Relaxed structures: SnSi4C3Ge2

The amount of Ga in SnSi4C3Ge2 was varied, by putting it in place of one Si atom (site 4 of 4) in cells of 30 and 10 atoms. In each cell the atoms and the lattice relaxed.

SnSi4C3Ge2 (P3m1), relaxed in PBE (VASP):
{"group": "P3m1", "cell": {"a": 3.503, "c": 14.751}, "sites": [["C", "1a", 0, 0, 0.8647], ["C", "1b", "1/3", "2/3", 0.0307], ["C", "1b", "1/3", "2/3", 0.4663], ["Ge", "1a", 0, 0, 0.2331], ["Ge", "1c", "2/3", "1/3", 0.6666], ["Si", "1a", 0, 0, 0.9935], ["Si", "1b", "1/3", "2/3", 0.1602], ["Si", "1b", "1/3", "2/3", 0.5936], ["Si", "1c", "2/3", "1/3", 0.829], ["Sn", "1a", 0, 0, 0.4123]]}

Ga substituting for Si (site 4 of 4) in SnSi4C3Ge2 (P3m1), 8.33% Ga, relaxed in r2SCAN (VASP):
{"group": "P31m", "cell": {"a": 6.038, "c": 14.726}, "sites": [["C", "3c", 0, 0.3565, 0.866], ["C", "3c", 0, 0.6653, 0.4648], ["C", "3c", 0, 0.6681, 0.0331], ["Ga", "1a", 0, 0, 0.828], ["Ge", "1a", 0, 0, 0.6636], ["Ge", "2b", "1/3", "2/3", 0.6661], ["Ge", "3c", 0, 0.3342, 0.2342], ["Si", "2b", "1/3", "2/3", 0.8299], ["Si", "3c", 0, 0.3373, 0.9922], ["Si", "3c", 0, 0.6669, 0.5919], ["Si", "3c", 0, 0.6682, 0.1618], ["Sn", "3c", 0, 0.3327, 0.4117]]}

Ga substituting for Si (site 4 of 4) in SnSi4C3Ge2 (P3m1), 8.33% Ga, relaxed in PBE (VASP):
{"group": "P31m", "cell": {"a": 6.072, "c": 14.861}, "sites": [["C", "3c", 0, 0.3573, 0.8664], ["C", "3c", 0, 0.6652, 0.4649], ["C", "3c", 0, 0.6682, 0.0324], ["Ga", "1a", 0, 0, 0.8291], ["Ge", "1a", 0, 0, 0.6642], ["Ge", "2b", "1/3", "2/3", 0.6668], ["Ge", "3c", 0, 0.3345, 0.2337], ["Si", "2b", "1/3", "2/3", 0.8309], ["Si", "3c", 0, 0.3376, 0.9924], ["Si", "3c", 0, 0.6668, 0.5915], ["Si", "3c", 0, 0.6685, 0.1605], ["Sn", "3c", 0, 0.3326, 0.4118]]}

Ga substituting for Si (site 4 of 4) in SnSi4C3Ge2 (P3m1), 25% Ga, relaxed in r2SCAN (VASP):
10
Lattice="3.4816 0 0 -1.7408 -3.0151 0 0 0 -15.0597" pbc="T T T"
Si 1.741 -1.005 -14.939
C 1.741 -1.005 -13.122
Ga 0 -2.01 -12.622
Ge 0 -2.01 -10.041
Si 0 0 -8.802
C 0 0 -6.937
Sn 1.741 -1.005 -6.149
Ge 1.741 -1.005 -3.524
Si 0 0 -2.393
C 0 0 -0.534

Ga substituting for Si (site 4 of 4) in SnSi4C3Ge2 (P3m1), 25% Ga, relaxed in PBE (VASP):
10
Lattice="3.5013 0 0 -1.7507 -3.0323 0 0 0 -15.228" pbc="T T T"
Si 1.751 -1.011 -15.11
C 1.751 -1.011 -13.279
Ga 0 -2.022 -12.798
Ge 0 -2.022 -10.161
Si 0 0 -8.884
C 0 0 -7.009
Sn 1.751 -1.011 -6.215
Ge 1.751 -1.011 -3.556
Si 0 0 -2.403
C 0 0 -0.532
